Ta3W3Mo (R3m)

The starting structure is that of W (Im-3m), with 1/7 of the W replaced by Mo and 3/7 of the W replaced by Ta in one ordered arrangement.

Method
r2SCAN: meta-GGA DFT (our DFT code), gave the structure
PBEsol: plane-wave DFT (our DFT code), relaxed for itself
MACE-MPA-0: machine-learned potential, relaxed for itself

Computing times, on virtual CPUs of a shared Intel Xeon server
Method | k-points | One run
r2SCAN (our DFT code) | 9×9×9 | 2.1 min on 2 CPUs
r2SCAN (VASP) | 9×9×9 | not given
PBEsol (our DFT code) | 9×9×9 | 2.2 min on 1 CPU
HSE06 (our DFT code) | 9×9×9 | 2 min on 12 CPUs
HSEsol (our DFT code) | 9×9×9 | 2.2 min on 12 CPUs
MACE-MPA-0 | n/a | under 1 s on 1 CPU
One run is the wall time to compute the 7-atom cell from scratch, at fixed geometry with those k-points, plus any analysis of its bands, orbitals and charges, which differs between methods.

The density of states is a broadened average over interpolated bands, and can be 20% or more from the value at the Fermi level itself.

Structure
data_Ta3W3Mo
_symmetry_space_group_name_H-M 'R3m'
_symmetry_Int_Tables_number 160
_cell_length_a 4.532
_cell_length_b 4.532
_cell_length_c 19.587
_cell_angle_alpha 90
_cell_angle_beta 90
_cell_angle_gamma 120
loop_
_atom_site_label
_atom_site_fract_x
_atom_site_fract_y
_atom_site_fract_z
Mo1 0 0 0.7129
Ta1 0 0 0.2854
Ta2 0 0 0.1427
Ta3 0 0 0.4286
W1 0 0 0.0004
W2 0 0 0.5713
W3 0 0 0.8586

Stability
At 0 K, PBEsol finds no imaginary vibration at the zone centre.

Properties
Formation energy (eV/atom): r2SCAN gives −0.076, PBEsol gives −0.083, MACE-MPA-0 gives −0.092
Volume per atom (Å³): r2SCAN gives 16.59, PBEsol gives 16.31, MACE-MPA-0 gives 16.84
Bulk modulus (GPa): PBEsol gives 266, MACE-MPA-0 gives 306
Density of states at E_F (states/eV per atom): r2SCAN gives 0.61, PBEsol gives 0.58
Shear modulus (GPa): PBEsol gives 95, MACE-MPA-0 gives 101
Debye temperature from elasticity (K): PBEsol gives 308, MACE-MPA-0 gives 321

It has no band gap in r2SCAN, and the states at the Fermi level are mainly Ta d and W d. It has none in HSE06 or HSEsol either.